Magnetic moments of Tm2FeSi2 (C2/m)

The starting structure is Materials Project mp-1206971.

Method
VASP relaxed the atoms and the lattice in PBE, with PBE PAW potentials (Si, Fe_pv, Tm_3), a 520 eV cutoff, Gaussian smearing of 0.1 eV and 7×7×3 k-points along the computed cell's own vectors. The spins are collinear and spin–orbit coupling is left out, so no moment has an orbital part. An atom's moment is the part within a sphere round it, so the atoms' moments needn't add up to the cell's. In a test, a search of spin orders like the one below ended with antiparallel spins for three in four known antiferromagnets, and with parallel ones for seven in eight ferromagnets.

Computing times, on virtual CPUs of a shared server
Method | k-points | Work | Runs | Total CPU time
PBE (VASP) | 7×7×3 | 1 cell of 10 atoms, relaxed | 5 | 4.6 h
A total includes any relaxation, mostly from another method's geometry, and further runs for band edges, spin states, other properties or references, whose cells and meshes can differ.

The 4f electrons of Tm are frozen in the core, as in Tm³⁺, so no computed moment includes theirs. By Hund's rules the free ion has 7 μB, from spin and orbit together, and a crystal's field can lower that. The PBE formation energy is against the pure elements, each relaxed by the same method, and has no fitted corrections. In a test on known compounds, such values lay typically 0.05 eV per atom from measured enthalpies, and over 0.18 in one case of ten. It doesn't show whether the crystal is stable against other compounds.

Results
Net spin moment of the 10-atom cell, without the 4f electrons of Tm: PBE gives 0.00 μB
Formation energy: PBE gives −0.726 eV/atom
Volume: PBE gives 18.22 Å³ per atom

In PBE the state given has no atom with a moment of 0.1 μB or more, and no gap or one of under 0.1 eV. Its spins started with sizes of 3 μB on Fe. The crystal was first relaxed from a start with parallel spins, and two other patterns of signs were then tried at that geometry. The first state is the one given. The nearest other had no atom with a moment of 0.1 μB or more, with a net moment of 0.00 μB for this cell, and lay within 1 meV per atom of Fe of it, above or below. So small a difference leaves the true order open. The relaxation kept the symmetry of the atoms and their starting spins. Any distortions of under 0.02 Å were then averaged out.

Structure
The crystal is monoclinic, C2/m (No. 12), with a = 10.321 Å, b = 4.108 Å, c = 9.832 Å, β = 119.1°. These and the sites are of the conventional cell, and the computed one has 10 atoms.

Element | Site | Position | Spin moment in PBE, without the 4f electrons of Tm (μB)
Si | 4i | 0.3478, 0, 0.4363 | 0.00
Si | 4i | 0.4984, 0, 0.1266 | 0.00
Fe | 4i | 0.2710, 0, 0.6247 | 0.00
Tm | 4i | 0.0006, 0, 0.6719 | 0.00
Tm | 4i | 0.1881, 0, 0.1083 | 0.00